Computed properties of LaSnPb2 (P4/mmm)

LaSnPb2 was derived from LaPb3 (Pm-3m) by replacing 33.3% of the Pb by Sn in an ordered pattern.

PBE: plane-wave DFT (VASP), gave the structure
MACE-MPA-0: machine-learned potential, relaxed for itself
rSCAN: meta-GGA DFT (VASP), relaxed for itself

Computing times, on virtual CPUs of a shared server
Method | k-points | One run
PBE (VASP) | 8×8×8 | 94 s on 1 CPU
rSCAN (VASP) | 8×8×8 | 3.4 min on 1 CPU
MACE-MPA-0 | n/a | under 1 s on 1 CPU
One run is the wall time to compute the 4-atom cell from scratch, at fixed geometry with those k-points, plus any analysis of its bands, orbitals and charges, which differs between methods.

The density of states is a broadened average over interpolated bands, and can be 20% or more from the value at the Fermi level itself. A review of the runs doubts the density of states, as the average over energy may be far from the value at the Fermi level itself, and can even change the other way.

The crystal is tetragonal (P4/mmm). Its primitive cell in fractional coordinates:
a, b, c = 4.938, 4.922, 4.922 Å; α, β, γ = 90°, 90°, 90°
La 0 0 0
Sn 0 0.5 0.5
Pb 0.5 0.5 0
Pb 0.5 0 0.5

Property | PBE | MACE-MPA-0 | rSCAN
Formation energy (eV/atom) | −0.487 | −0.489 | −0.545
Volume per atom (Å³) | 29.91 | 29.59 | 29.41
Bulk modulus (GPa) | 50 | 52 | n/a
Density of states within 0.4 eV of E_F (states/eV per atom) | 0.62 | n/a | 0.57
Shear modulus (GPa) | 22 | 21 | n/a
Debye temperature from elasticity (K) | 163 | 160 | n/a

It has no band gap in PBE.

At 0 K, PBE finds no imaginary vibration at the zone centre. Its PBE energy of mixing from LaPb3 and LaSn3 in the Pm-3m structure is +7 meV/atom.